Relaxed structures: GeSi5N8

One point defect at a time was put into GeSi5N8: Ge-on-Si antisite (site 2 of 5); Si vacancy (site 5 of 5); N interstitial. The perfect cell has 28 atoms. Its lattice was held, and the atoms relaxed.

A neutral Ge-on-Si antisite (site 2 of 5) in GeSi5N8 (Pm), 28-atom cell, relaxed in PBE (GPAW):
28
Lattice="0 -5.9301 0 7.7703 0 -0.023 3.8652 2.965 6.7085" pbc="T T T"
N 5.292 -2.961 0.262
N 5.292 -0.004 0.262
Si 5.311 -4.448 1.18
Si 5.256 -1.483 1.191
Si 2.236 -1.483 1.545
Ge 2.243 -4.448 1.573
N 1.344 -2.895 2.032
N 1.344 -0.07 2.032
N 6.75 -4.448 2.173
N 3.852 -1.483 2.229
N 6.676 -1.483 2.215
N 3.959 -4.448 2.258
Si 7.508 -2.953 2.699
Si 7.508 -0.012 2.699
Si 4.138 -1.483 3.955
Si 4.155 1.483 3.972
N 7.692 -2.974 4.429
N 7.692 0.009 4.429
N 4.939 -2.964 4.468
N 4.939 -0.001 4.468
N 10.33 1.483 4.62
N 10.348 -1.483 4.677
Ge 9.398 -2.966 5.131
Ge 9.398 0.001 5.131
Si 6.336 -2.971 5.519
Si 6.336 0.006 5.519
N 6.32 -1.483 6.436
N 6.302 1.483 6.495

A neutral Si vacancy (site 5 of 5) in GeSi5N8 (Pm), 28-atom cell, spin-polarized, relaxed in PBE (GPAW):
27
Lattice="0 -5.9301 0 7.7703 0 -0.023 3.8652 2.965 6.7085" pbc="T T T"
N 5.277 -2.886 0.281
N 5.277 -0.079 0.281
Si 5.284 -1.483 1.258
Si 2.182 -4.448 1.48
Si 2.232 -1.483 1.501
N 1.358 -2.949 1.929
N 1.358 -0.016 1.929
N 6.72 -1.483 2.24
N 3.714 -4.448 2.278
N 6.73 -4.448 2.334
N 3.834 -1.483 2.251
Si 7.535 -2.974 2.675
Si 7.535 0.009 2.675
Si 4.198 1.483 3.924
Si 4.129 -1.483 3.979
N 4.96 -2.959 4.441
N 7.727 -2.944 4.425
N 4.96 -0.006 4.441
N 7.727 -0.021 4.425
N 10.385 1.483 4.647
N 10.351 -1.483 4.702
Ge 9.419 -2.971 5.194
Ge 9.419 0.006 5.194
Si 6.357 -2.962 5.501
Si 6.357 -0.003 5.501
N 6.277 -1.483 6.454
N 6.317 1.483 6.46

A neutral N interstitial in GeSi5N8 (Pm), 28-atom cell, spin-polarized, relaxed in PBE (GPAW):
29
Lattice="0 -5.9301 0 7.7703 0 -0.023 3.8652 2.965 6.7085" pbc="T T T"
N 5.274 -2.978 0.23
N 5.292 -0.013 0.298
N 8.081 -0.013 0.875
Si 5.266 -4.438 1.187
Si 5.266 -1.518 1.187
Si 2.303 -4.399 1.505
Si 2.303 -1.557 1.505
N 1.459 -0.013 1.909
N 1.364 -2.978 1.987
N 3.87 -4.442 2.235
N 3.87 -1.514 2.235
N 6.612 -4.395 2.298
N 6.612 -1.561 2.298
Si 7.412 -0.013 2.566
Si 7.509 -2.978 2.745
Si 4.141 -1.502 3.965
Si 4.141 1.476 3.965
N 7.686 -0.013 4.334
N 4.933 -2.978 4.48
N 7.708 -2.978 4.467
N 4.927 -0.013 4.463
N 10.321 -1.494 4.624
N 10.321 1.468 4.624
Ge 9.368 -0.013 5.09
Ge 9.414 -2.978 5.166
Si 6.326 -2.978 5.539
Si 6.361 -0.013 5.468
N 6.357 -1.471 6.472
N 6.357 1.445 6.472
